Relaxed structures: Al3PSb2

A uniaxial stress strained Al3PSb2 along [0001]. Positive strain is tensile. Indices refer to the conventional cell of the ordered crystal (P3m1). The atoms and the rest of the lattice relaxed, so that the only stress is the imposed one.

Al3PSb2 (P3m1), relaxed in r2SCAN (VASP):
{"group": "P3m1", "cell": {"a": 4.203, "c": 20.663}, "sites": [["Al", "1a", 0, 0, 0.0055], ["Al", "1a", 0, 0, 0.5052], ["Al", "1b", "1/3", "2/3", 0.1523], ["Al", "1b", "1/3", "2/3", 0.6818], ["Al", "1c", "2/3", "1/3", 0.3288], ["Al", "1c", "2/3", "1/3", 0.8286], ["P", "1a", 0, 0, 0.1203], ["P", "1b", "1/3", "2/3", 0.7967], ["Sb", "1a", 0, 0, 0.6339], ["Sb", "1b", "1/3", "2/3", 0.2814], ["Sb", "1c", "2/3", "1/3", 0.4577], ["Sb", "1c", "2/3", "1/3", 0.9576]]}

Al3PSb2 (P3m1), -1.6% uniaxial strain along [0001], relaxed in r2SCAN (VASP):
{"group": "P3m1", "cell": {"a": 4.217, "c": 20.332}, "sites": [["Al", "1a", 0, 0, 0.005], ["Al", "1a", 0, 0, 0.5046], ["Al", "1b", "1/3", "2/3", 0.1518], ["Al", "1b", "1/3", "2/3", 0.6814], ["Al", "1c", "2/3", "1/3", 0.3283], ["Al", "1c", "2/3", "1/3", 0.8281], ["P", "1a", 0, 0, 0.121], ["P", "1b", "1/3", "2/3", 0.7973], ["Sb", "1a", 0, 0, 0.6344], ["Sb", "1b", "1/3", "2/3", 0.2819], ["Sb", "1c", "2/3", "1/3", 0.4582], ["Sb", "1c", "2/3", "1/3", 0.9581]]}

Al3PSb2 (P3m1), -1.6% uniaxial strain along [0001], relaxed in PBEsol (VASP):
{"group": "P3m1", "cell": {"a": 4.21, "c": 20.291}, "sites": [["Al", "1a", 0, 0, 0.0051], ["Al", "1a", 0, 0, 0.5047], ["Al", "1b", "1/3", "2/3", 0.1513], ["Al", "1b", "1/3", "2/3", 0.6817], ["Al", "1c", "2/3", "1/3", 0.3281], ["Al", "1c", "2/3", "1/3", 0.8279], ["P", "1a", 0, 0, 0.1214], ["P", "1b", "1/3", "2/3", 0.7979], ["Sb", "1a", 0, 0, 0.6345], ["Sb", "1b", "1/3", "2/3", 0.2815], ["Sb", "1c", "2/3", "1/3", 0.458], ["Sb", "1c", "2/3", "1/3", 0.958]]}

Al3PSb2 (P3m1), -0.8% uniaxial strain along [0001], relaxed in r2SCAN (VASP):
{"group": "P3m1", "cell": {"a": 4.21, "c": 20.498}, "sites": [["Al", "1a", 0, 0, 0.0053], ["Al", "1a", 0, 0, 0.5049], ["Al", "1b", "1/3", "2/3", 0.1521], ["Al", "1b", "1/3", "2/3", 0.6816], ["Al", "1c", "2/3", "1/3", 0.3286], ["Al", "1c", "2/3", "1/3", 0.8284], ["P", "1a", 0, 0, 0.1206], ["P", "1b", "1/3", "2/3", 0.797], ["Sb", "1a", 0, 0, 0.6341], ["Sb", "1b", "1/3", "2/3", 0.2816], ["Sb", "1c", "2/3", "1/3", 0.4579], ["Sb", "1c", "2/3", "1/3", 0.9578]]}

Al3PSb2 (P3m1), -0.8% uniaxial strain along [0001], relaxed in PBEsol (VASP):
{"group": "P3m1", "cell": {"a": 4.202, "c": 20.455}, "sites": [["Al", "1a", 0, 0, 0.0053], ["Al", "1a", 0, 0, 0.505], ["Al", "1b", "1/3", "2/3", 0.1516], ["Al", "1b", "1/3", "2/3", 0.6819], ["Al", "1c", "2/3", "1/3", 0.3284], ["Al", "1c", "2/3", "1/3", 0.8282], ["P", "1a", 0, 0, 0.121], ["P", "1b", "1/3", "2/3", 0.7975], ["Sb", "1a", 0, 0, 0.6342], ["Sb", "1b", "1/3", "2/3", 0.2812], ["Sb", "1c", "2/3", "1/3", 0.4578], ["Sb", "1c", "2/3", "1/3", 0.9577]]}

Al3PSb2 (P3m1), +0.8% uniaxial strain along [0001], relaxed in r2SCAN (VASP):
{"group": "P3m1", "cell": {"a": 4.196, "c": 20.828}, "sites": [["Al", "1a", 0, 0, 0.0057], ["Al", "1a", 0, 0, 0.5054], ["Al", "1b", "1/3", "2/3", 0.1525], ["Al", "1b", "1/3", "2/3", 0.682], ["Al", "1c", "2/3", "1/3", 0.3291], ["Al", "1c", "2/3", "1/3", 0.8289], ["P", "1a", 0, 0, 0.1201], ["P", "1b", "1/3", "2/3", 0.7964], ["Sb", "1a", 0, 0, 0.6337], ["Sb", "1b", "1/3", "2/3", 0.2812], ["Sb", "1c", "2/3", "1/3", 0.4575], ["Sb", "1c", "2/3", "1/3", 0.9574]]}

Al3PSb2 (P3m1), +0.8% uniaxial strain along [0001], relaxed in PBEsol (VASP):
{"group": "P3m1", "cell": {"a": 4.186, "c": 20.785}, "sites": [["Al", "1a", 0, 0, 0.0058], ["Al", "1a", 0, 0, 0.5055], ["Al", "1b", "1/3", "2/3", 0.1522], ["Al", "1b", "1/3", "2/3", 0.6823], ["Al", "1c", "2/3", "1/3", 0.329], ["Al", "1c", "2/3", "1/3", 0.8288], ["P", "1a", 0, 0, 0.1204], ["P", "1b", "1/3", "2/3", 0.7969], ["Sb", "1a", 0, 0, 0.6338], ["Sb", "1b", "1/3", "2/3", 0.2808], ["Sb", "1c", "2/3", "1/3", 0.4574], ["Sb", "1c", "2/3", "1/3", 0.9573]]}

Al3PSb2 (P3m1), +1.6% uniaxial strain along [0001], relaxed in r2SCAN (VASP):
{"group": "P3m1", "cell": {"a": 4.189, "c": 20.993}, "sites": [["Al", "1a", 0, 0, 0.0059], ["Al", "1a", 0, 0, 0.5056], ["Al", "1b", "1/3", "2/3", 0.1527], ["Al", "1b", "1/3", "2/3", 0.6822], ["Al", "1c", "2/3", "1/3", 0.3293], ["Al", "1c", "2/3", "1/3", 0.8291], ["P", "1a", 0, 0, 0.1198], ["P", "1b", "1/3", "2/3", 0.7962], ["Sb", "1a", 0, 0, 0.6336], ["Sb", "1b", "1/3", "2/3", 0.281], ["Sb", "1c", "2/3", "1/3", 0.4573], ["Sb", "1c", "2/3", "1/3", 0.9573]]}

Al3PSb2 (P3m1), +1.6% uniaxial strain along [0001], relaxed in PBEsol (VASP):
{"group": "P3m1", "cell": {"a": 4.179, "c": 20.95}, "sites": [["Al", "1a", 0, 0, 0.006], ["Al", "1a", 0, 0, 0.5057], ["Al", "1b", "1/3", "2/3", 0.1524], ["Al", "1b", "1/3", "2/3", 0.6825], ["Al", "1c", "2/3", "1/3", 0.3292], ["Al", "1c", "2/3", "1/3", 0.829], ["P", "1a", 0, 0, 0.1201], ["P", "1b", "1/3", "2/3", 0.7966], ["Sb", "1a", 0, 0, 0.6336], ["Sb", "1b", "1/3", "2/3", 0.2806], ["Sb", "1c", "2/3", "1/3", 0.4572], ["Sb", "1c", "2/3", "1/3", 0.9571]]}

Al3PSb2 (P3m1), +1.6% uniaxial strain along [0001], other dimensions held, relaxed in r2SCAN (VASP):
{"group": "P3m1", "cell": {"a": 4.203, "c": 20.993}, "sites": [["Al", "1a", 0, 0, 0.0058], ["Al", "1a", 0, 0, 0.5055], ["Al", "1b", "1/3", "2/3", 0.1527], ["Al", "1b", "1/3", "2/3", 0.6821], ["Al", "1c", "2/3", "1/3", 0.3292], ["Al", "1c", "2/3", "1/3", 0.8291], ["P", "1a", 0, 0, 0.1198], ["P", "1b", "1/3", "2/3", 0.7961], ["Sb", "1a", 0, 0, 0.6336], ["Sb", "1b", "1/3", "2/3", 0.2812], ["Sb", "1c", "2/3", "1/3", 0.4575], ["Sb", "1c", "2/3", "1/3", 0.9574]]}

Al3PSb2 (P3m1), +1.6% uniaxial strain along [0001], other dimensions held, relaxed in PBEsol (VASP):
{"group": "P3m1", "cell": {"a": 4.194, "c": 20.95}, "sites": [["Al", "1a", 0, 0, 0.0058], ["Al", "1a", 0, 0, 0.5056], ["Al", "1b", "1/3", "2/3", 0.1524], ["Al", "1b", "1/3", "2/3", 0.6823], ["Al", "1c", "2/3", "1/3", 0.3292], ["Al", "1c", "2/3", "1/3", 0.8289], ["P", "1a", 0, 0, 0.1201], ["P", "1b", "1/3", "2/3", 0.7966], ["Sb", "1a", 0, 0, 0.6337], ["Sb", "1b", "1/3", "2/3", 0.2808], ["Sb", "1c", "2/3", "1/3", 0.4573], ["Sb", "1c", "2/3", "1/3", 0.9572]]}
